Relaxed structures: LaNiSb

In LaNiSb, every Ni atom was replaced by Pd or Pt. Each began in the structure of LaNiSb, and the atoms and the lattice relaxed within its symmetry.

LaNiSb (F-43m), relaxed in r2SCAN (VASP):
{"group": "F-43m", "cell": {"a": 6.599}, "sites": [["La", "4a", 0, 0, 0], ["Ni", "4c", 0.25, 0.25, 0.25], ["Sb", "4b", 0, 0, 0.5]]}

LaNiSb (F-43m), relaxed in LDA (GPAW):
{"group": "F-43m", "cell": {"a": 6.465}, "sites": [["La", "4a", 0, 0, 0], ["Ni", "4c", 0.25, 0.25, 0.25], ["Sb", "4b", 0, 0, 0.5]]}

LaPdSb (F-43m), relaxed in r2SCAN (VASP):
{"group": "F-43m", "cell": {"a": 6.828}, "sites": [["La", "4a", 0, 0, 0], ["Pd", "4c", 0.25, 0.25, 0.25], ["Sb", "4b", 0, 0, 0.5]]}

LaPdSb (F-43m), relaxed in LDA (GPAW):
{"group": "F-43m", "cell": {"a": 6.694}, "sites": [["La", "4a", 0, 0, 0], ["Pd", "4c", 0.25, 0.25, 0.25], ["Sb", "4b", 0, 0, 0.5]]}

LaPtSb (F-43m), relaxed in r2SCAN (VASP):
{"group": "F-43m", "cell": {"a": 6.835}, "sites": [["La", "4a", 0, 0, 0], ["Pt", "4c", 0.25, 0.25, 0.25], ["Sb", "4b", 0, 0, 0.5]]}

LaPtSb (F-43m), held on the lattice of LaNiSb, relaxed in r2SCAN (VASP):
{"group": "F-43m", "cell": {"a": 6.599}, "sites": [["La", "4a", 0, 0, 0], ["Pt", "4c", 0.25, 0.25, 0.25], ["Sb", "4b", 0, 0, 0.5]]}

LaPtSb (F-43m), held on the lattice of LaNiSb, relaxed in PBEsol (VASP):
{"group": "F-43m", "cell": {"a": 6.523}, "sites": [["La", "4a", 0, 0, 0], ["Pt", "4c", 0.25, 0.25, 0.25], ["Sb", "4b", 0, 0, 0.5]]}

LaPtSb (F-43m), held on the lattice of LaNiSb, relaxed in LDA (GPAW):
{"group": "F-43m", "cell": {"a": 6.466}, "sites": [["La", "4a", 0, 0, 0], ["Pt", "4c", 0.25, 0.25, 0.25], ["Sb", "4b", 0, 0, 0.5]]}
